Relaxed structures: SrLa2Sn3O9

Hydrostatic pressure was applied to SrLa2Sn3O9. The atoms and the lattice relaxed at each pressure.

SrLa2Sn3O9 (P-3m1), unstable to distortion according to a learned potential, relaxed in PBEsol (VASP):
{"group": "P-3m1", "cell": {"a": 5.88, "c": 7.239}, "sites": [["La", "2d", "1/3", "2/3", 0.6319], ["O", "3e", 0, 0.5, 0], ["O", "6i", 0.1748, 0.3496, 0.3481], ["Sn", "1b", 0, 0, 0.5], ["Sn", "2d", "1/3", "2/3", 0.1575], ["Sr", "1a", 0, 0, 0]]}

SrLa2Sn3O9 (P-3m1), at 2.5 GPa, relaxed in PBEsol (VASP):
{"group": "P-3m1", "cell": {"a": 5.836, "c": 7.166}, "sites": [["La", "2d", "1/3", "2/3", 0.638], ["O", "3e", 0, 0.5, 0], ["O", "6i", 0.1737, 0.3474, 0.3457], ["Sn", "1b", 0, 0, 0.5], ["Sn", "2d", "1/3", "2/3", 0.1589], ["Sr", "1a", 0, 0, 0]]}

SrLa2Sn3O9 (P-3m1), at 5 GPa, relaxed in PBEsol (VASP):
{"group": "P-3m1", "cell": {"a": 5.797, "c": 7.109}, "sites": [["La", "2d", "1/3", "2/3", 0.6426], ["O", "3e", 0, 0.5, 0], ["O", "6i", 0.1727, 0.3454, 0.3437], ["Sn", "1b", 0, 0, 0.5], ["Sn", "2d", "1/3", "2/3", 0.16], ["Sr", "1a", 0, 0, 0]]}

SrLa2Sn3O9 (P-3m1), at 10 GPa, relaxed in PBEsol (VASP):
{"group": "P-3m1", "cell": {"a": 5.732, "c": 7.017}, "sites": [["La", "2d", "1/3", "2/3", 0.6484], ["O", "3e", 0, 0.5, 0], ["O", "6i", 0.1713, 0.3426, 0.341], ["Sn", "1b", 0, 0, 0.5], ["Sn", "2d", "1/3", "2/3", 0.1613], ["Sr", "1a", 0, 0, 0]]}
